Relaxed structures: Ta3WMo

Films of Ta3WMo with (010) faces were cut to different thicknesses. Each has the bulk's composition, and bare surfaces. Indices refer to the conventional cell of the ordered crystal (C2/m). The in-plane lattice was held at the bulk's, and all atoms relaxed.

Ta3WMo (C2/m), relaxed in PBEsol:
{"group": "C2/m", "cell": {"a": 13.243, "b": 4.54, "c": 5.598, "beta": 97.98}, "sites": [["Mo", "4i", 0.1994, 0, 0.1512], ["Ta", "4i", 0.0053, 0, 0.2515], ["Ta", "4i", 0.1047, 0.5, 0.9541], ["Ta", "4i", 0.2016, 0, 0.65], ["W", "4i", 0.0969, 0.5, 0.4532]]}

The (010) surface of Ta3WMo (C2/m), 4.5 Å film, relaxed in r2SCAN:
20
Lattice="5.6509 0.0075 0 -1.8384 13.1705 0 0 0 15.27" pbc="T T F"
Ta 3.323 6.483 6.497
Ta 0.489 6.695 6.497
Ta 5.204 1.388 6.614
Ta 1.414 3.906 6.594
Mo 4.252 3.948 6.568
Mo -0.439 9.23 6.568
Ta 2.399 9.272 6.594
Ta -1.391 11.79 6.614
W 2.377 1.239 6.661
W 1.436 11.939 6.661
W 2.355 5.354 8.609
W 1.457 7.824 8.609
Mo 0.48 2.645 8.702
Ta 3.318 2.687 8.676
Ta -0.472 5.205 8.656
Ta 4.284 7.973 8.656
Ta 0.495 10.491 8.676
Mo 3.332 10.533 8.702
Ta 1.409 0.11 8.773
Ta 2.404 13.068 8.773

The (010) surface of Ta3WMo (C2/m), 4.5 Å film, relaxed in PBEsol:
20
Lattice="5.5976 0 0 -1.8383 13.1148 0 0 0 15.27" pbc="T T F"
Ta 3.286 6.467 6.5
Ta 0.473 6.648 6.5
Ta 5.148 1.364 6.609
Ta 1.395 3.888 6.592
Mo 4.204 3.925 6.585
Mo -0.445 9.189 6.585
Ta 2.365 9.227 6.592
Ta -1.388 11.751 6.609
W 2.352 1.238 6.665
W 1.407 11.877 6.665
W 2.326 5.319 8.605
W 1.433 7.795 8.605
Mo 0.474 2.632 8.685
Ta 3.284 2.669 8.678
Ta -0.469 5.194 8.661
Ta 4.229 7.921 8.661
Ta 0.475 10.446 8.678
Mo 3.285 10.483 8.685
Ta 1.393 0.091 8.77
Ta 2.367 13.024 8.77

The (010) surface of Ta3WMo (C2/m), 6.8 Å film, relaxed in r2SCAN:
30
Lattice="5.6509 0.0075 0 -1.8384 13.1705 0 0 0 17.54" pbc="T T F"
Ta 5.19 1.405 6.532
Mo 4.24 3.964 6.537
Ta 3.315 6.482 6.508
Ta 0.497 6.696 6.508
Mo -0.428 9.214 6.537
Ta -1.377 11.773 6.532
W 2.367 1.244 6.558
Ta 1.427 3.915 6.577
Ta 2.385 9.263 6.577
W 1.445 11.934 6.558
Ta 1.418 0.064 8.77
Mo 0.472 2.628 8.77
Ta 3.302 2.652 8.77
Ta -0.472 5.224 8.77
W 2.36 5.312 8.77
W 1.453 7.866 8.77
Ta 4.284 7.954 8.77
Ta 0.511 10.526 8.77
Mo 3.341 10.55 8.77
Ta 2.395 13.114 8.77
W 2.367 1.244 10.982
Ta 5.19 1.405 11.008
Ta 1.427 3.915 10.963
Mo 4.24 3.964 11.003
Ta 3.315 6.482 11.032
Ta 0.497 6.696 11.032
Mo -0.428 9.214 11.003
Ta 2.385 9.263 10.963
Ta -1.377 11.773 11.008
W 1.445 11.934 10.982

The (010) surface of Ta3WMo (C2/m), 6.8 Å film, relaxed in PBEsol:
30
Lattice="5.5976 0 0 -1.8383 13.1148 0 0 0 17.54" pbc="T T F"
Ta 5.134 1.388 6.539
Ta 3.277 6.457 6.517
Ta 0.483 6.658 6.517
Ta -1.374 11.727 6.539
W 2.338 1.24 6.568
Ta 1.408 3.896 6.583
Mo 4.198 3.942 6.558
Mo -0.439 9.173 6.558
Ta 2.351 9.219 6.583
W 1.421 11.875 6.568
Ta 1.403 0.056 8.77
Mo 0.467 2.616 8.77
Ta 3.268 2.637 8.77
Ta -0.471 5.204 8.77
W 2.332 5.284 8.77
W 1.428 7.831 8.77
Ta 4.23 7.91 8.77
Ta 0.491 10.478 8.77
Mo 3.292 10.499 8.77
Ta 2.356 13.059 8.77
W 2.338 1.24 10.972
Ta 5.134 1.388 11.001
Ta 1.408 3.896 10.957
Mo 4.198 3.942 10.982
Ta 3.277 6.457 11.023
Ta 0.483 6.658 11.023
Mo -0.439 9.173 10.982
Ta 2.351 9.219 10.957
Ta -1.374 11.727 11.001
W 1.421 11.875 10.972

The (010) surface of Ta3WMo (C2/m), 9.1 Å film, relaxed in r2SCAN:
40
Lattice="5.6509 0.0075 0 -1.8384 13.1705 0 0 0 19.81" pbc="T T F"
Mo 4.245 3.961 6.536
Ta 3.324 6.484 6.51
Ta 0.489 6.694 6.51
Mo -0.432 9.217 6.536
W 2.387 1.243 6.584
Ta 5.191 1.406 6.572
Ta 1.441 3.909 6.604
Ta 2.371 9.269 6.604
Ta -1.378 11.772 6.572
W 1.425 11.935 6.584
Ta -0.469 5.215 8.732
W 2.355 5.31 8.744
W 1.458 7.868 8.744
Ta 4.282 7.963 8.732
Ta 1.414 0.067 8.771
Mo 0.482 2.626 8.769
Ta 3.307 2.653 8.765
Ta 0.506 10.525 8.765
Mo 3.33 10.552 8.769
Ta 2.399 13.111 8.771
Ta 1.425 3.939 11.045
Mo 4.25 3.967 11.041
Ta 3.318 6.526 11.039
Ta 0.494 6.652 11.039
Mo -0.437 9.211 11.041
Ta 2.388 9.239 11.045
W 2.377 1.283 11.066
Ta 5.201 1.377 11.078
Ta -1.388 11.801 11.078
W 1.436 11.895 11.066
Ta 3.29 2.684 13.206
Ta -0.459 5.187 13.238
W 2.345 5.349 13.226
W 1.468 7.829 13.226
Ta 4.271 7.991 13.238
Ta 0.522 10.494 13.206
Ta 1.408 0.109 13.3
Mo 0.487 2.632 13.274
Mo 3.325 10.546 13.274
Ta 2.405 13.069 13.3

The (010) surface of Ta3WMo (C2/m), 9.1 Å film, relaxed in PBEsol:
40
Lattice="5.5976 0 0 -1.8383 13.1148 0 0 0 19.81" pbc="T T F"
Ta 3.285 6.459 6.526
Ta 0.474 6.655 6.526
W 2.357 1.24 6.599
Ta 5.136 1.385 6.58
Ta 1.419 3.89 6.613
Mo 4.196 3.935 6.56
Mo -0.437 9.18 6.56
Ta 2.34 9.225 6.613
Ta -1.377 11.729 6.58
W 1.402 11.874 6.599
Ta -0.469 5.197 8.739
W 2.329 5.281 8.748
W 1.431 7.833 8.748
Ta 4.228 7.918 8.739
Ta 1.4 0.058 8.777
Mo 0.474 2.614 8.773
Ta 3.272 2.637 8.77
Ta 0.487 10.478 8.77
Mo 3.285 10.501 8.773
Ta 2.36 13.057 8.777
Ta 1.407 3.92 11.04
Mo 4.204 3.943 11.037
Ta 3.279 6.5 11.033
Ta 0.48 6.615 11.033
Mo -0.445 9.171 11.037
Ta 2.353 9.195 11.04
W 2.35 1.276 11.062
Ta 5.147 1.361 11.071
Ta -1.388 11.754 11.071
W 1.41 11.839 11.062
Ta 3.26 2.667 13.197
Ta -0.458 5.172 13.23
W 2.321 5.317 13.211
W 1.438 7.798 13.211
Ta 4.217 7.943 13.23
Ta 0.5 10.448 13.197
Ta 1.393 0.098 13.284
Mo 0.482 2.623 13.25
Mo 3.277 10.492 13.25
Ta 2.366 13.017 13.284
